Tetragonal Sc5TiSe4 from first principles

This crystal was built from Sc5GeSe4 (I4/m) by replacing Ge by Ti.

The geometry is from r2SCAN (VASP, 500 eV cutoff) under symmetry constraints. Single-point runs followed with the hybrid HSE06 (VASP). Values from PBEsol (VASP) and the machine-learned potential SevenNet-l3i5 follow a separate relaxation.

Computing times, on virtual CPUs of a shared Intel Xeon server
Method | k-points | One run
r2SCAN (VASP) | 7×7×7 | 26 min on 16 CPUs
PBEsol (VASP) | 7×7×7 | 6.2 min on 6 CPUs
HSE06 (VASP) | 6×6×6 | 2.5 h on 16 CPUs
SevenNet-l3i5 | n/a | under 1 s on 1 CPU
One run is the wall time to compute the 10-atom cell from scratch, at fixed geometry with those k-points, plus any analysis of its bands, orbitals and charges, which differs between methods. HSE06 (VASP) takes its exact exchange from every second k-point along each axis.

A machine-learned potential finds that this structure, once disturbed, distorts and gains at least 101 meV per atom. r2SCAN tends to overstate a metal's moments. HSE06 tends to make a metal's bands too wide and its moments too large, so a GGA is often nearer to measurement. The density of states is a broadened average over interpolated bands, and can be 20% or more from the value at the Fermi level itself. The spins were started parallel, and another order may lie lower.

The crystal is tetragonal (I4/m). Its primitive cell in extended XYZ format, in Å:
10
Lattice="-4.3791 4.3791 2.7954 4.3791 -4.3791 2.7954 4.3791 4.3791 -2.7954" pbc="T T T"
Sc 0 0 0
Sc 3.506 1.723 0
Sc 0.874 2.656 2.795
Sc 1.723 5.253 0
Sc 2.656 -0.874 2.795
Ti 0 0 2.795
Se 6.111 0.887 0
Se -1.732 3.492 2.795
Se 0.887 2.647 0
Se 3.492 1.732 2.795

Property | r2SCAN | HSE06 | PBEsol | SevenNet-l3i5
Formation energy (eV/atom) | −1.159 | n/a | −1.038 | −1.073
Spin moment per atom (μB) | 0.52 | 0.60 | 0.31 | n/a
Volume per atom (Å³) | 21.44 | n/a | 20.25 | 20.87
Bulk modulus (GPa) | n/a | n/a | n/a | 68
Density of states at E_F (states/eV per atom) | 0.77 | 0.45 | 0.81 | n/a

It has no band gap in r2SCAN, and the states at the Fermi level are mainly Sc d and Ti d. It has none in HSE06 either.

At 0 K, SevenNet-l3i5 finds it unstable, with imaginary vibration at the zone centre (down to 64i cm⁻¹).